PtCu2In (P4/mmm)

PtCu2In was built from PdCu2In (P4/mmm) by replacing Pd by Pt.

We optimised the atoms and lattice with plane-wave r2SCAN in our DFT code, keeping the symmetry. For comparison we relaxed it with PBEsol (our DFT code).

Computing times, on virtual CPUs of a shared AMD EPYC server
Method | k-points | One run
r2SCAN (our DFT code) | 10×10×11 | 49 s on 1 CPU
PBEsol (our DFT code) | 10×10×11 | 34 s on 1 CPU
SCAN (VASP) | 10×10×11 | not given
TASK (VASP) | 10×10×11 | not given
HSE06 (our DFT code) | 8×8×9 | 82 s on 4 CPUs
HSEsol (our DFT code) | 8×8×9 | 79 s on 4 CPUs
One run is the wall time to compute the 4-atom cell from scratch, at fixed geometry with those k-points, plus any analysis of its bands, orbitals and charges, which differs between methods.

The plasma energy is the unscreened one, from the bands' slopes on the Fermi surface, which was sampled on a fine grid of its own, and not on the k-mesh. It is not the plasmon's energy, which is shifted by transitions between bands. Among metals that have been measured, Drude fits to optical data mostly come within 10% of such values for simple and noble metals. They are up to about 40% lower for transition metals and their compounds, and lower still for strongly correlated ones. The mean over directions is a root mean square. Spin-orbit coupling can matter with Pt: in tests on metals with 5d elements, it lowered the plasma energy by 5% typically and 17% at most. The resistivity is only the part that phonons cause in a perfect, ordered crystal, by the Boltzmann equation with harmonic phonons and no thermal expansion. In tests, half of 74 compounds measured 1.1 to 2 times r2SCAN's value, or 1.2 to 2.1 times PBEsol's, in part from their defects. A quarter measured more, carbides often several times as much, and a few about a third less than was computed. Spin-orbit coupling is left out, and can matter with Pt: in tests with Ta, W, Re, Ir and Pt, leaving it out put the resistivity 4 to 36% low. The mean over directions is the inverse of the mean conductivity, and is near a polycrystal's value.

Formation energy (eV/atom): r2SCAN gives −0.239, PBEsol gives −0.203
Volume per atom (Å³): r2SCAN gives 14.63, PBEsol gives 14.39
Resistivity from phonons at 300 K (mean over directions), in μΩ cm: r2SCAN gives 8.98, PBEsol gives 9.20
Drude plasma energy (mean over directions), in eV: r2SCAN gives 6.89, PBEsol gives 6.65

It has no band gap in r2SCAN. It has none in HSE06 or HSEsol either.

At 0 K, r2SCAN finds no imaginary vibration in a supercell of 144 atoms.

The crystal is tetragonal (P4/mmm). Its primitive cell in POSCAR format:
PtCu2In
1.0
3.9188 0 0
0 3.9188 0
0 0 3.81
Cu Pt In
2 1 1
Direct
0 0.5 0.5
0.5 0 0.5
0 0 0
0.5 0.5 0